Hf4Bi2SbP (P-3m1)

The starting structure is a calculated one from the Open Quantum Materials Database.

How was it computed?
VASP relaxed the cell in r2SCAN, with PBE PAW potentials (P, Sb, Hf_pv, Bi_d), a 450 eV cutoff, Gaussian smearing of 0.1 eV. That geometry also served for the hybrid HSE06 (VASP). A copy was also relaxed with the machine-learned potential MACE-MPA-0 and AM05 (VASP).

Computing times, on virtual CPUs of a shared Intel Xeon server
Method | k-points | One run
r2SCAN (VASP) | 10×10×3 | not given
r2SCAN (GPAW) | 10×10×3 | 11 min on 8 CPUs
AM05 (VASP) | 10×10×3 | not given
mTASK (VASP) | 10×10×3 | not given
rSCAN (GPAW) | 10×10×3 | 12 min on 8 CPUs
HSE06 (VASP) | 10×10×4 | not given
MACE-MPA-0 | n/a | under 1 s on 1 CPU
One run is the wall time to compute the 8-atom cell from scratch, at fixed geometry with those k-points, plus any analysis of its bands, orbitals and charges, which differs between methods. HSE06 (VASP) takes its exact exchange from every second k-point along each axis.

The formation energy's elemental references include orthorhombic P. HSE06 tends to make a metal's bands too wide and its moments too large, so a GGA is often nearer to measurement. The density of states is a broadened average over interpolated bands, and can be 20% or more from the value at the Fermi level itself. The k-mesh alone can make changes of about 3% in the density of states, so its trend here is hardly resolved.

Where are the atoms?
{"space_group": "P-3m1 (No. 164)", "abc_angstrom": [3.959, 3.959, 13.571], "angles": [90, 90, 120], "sites": [["P", "1b", 0, 0, 0.5], ["Sb", "1a", 0, 0, 0], ["Hf", "2d", 0.6667, 0.3333, 0.1227], ["Hf", "2d", 0.6667, 0.3333, 0.4092], ["Bi", "2d", 0.3333, 0.6667, 0.2623]]}

What does the calculation predict?
Property | r2SCAN | MACE-MPA-0 | HSE06 | AM05
Formation energy (eV/atom) | −0.609 | −0.521 | n/a | −0.554
Bulk modulus (GPa) | n/a | 109 | n/a | n/a
Density of states within 0.4 eV of E_F (states/eV per atom) | 0.30 | n/a | 0.24 | 0.30

What is known of its stability?
At 0 K, MACE-MPA-0 finds a vibration that is very soft or unstable.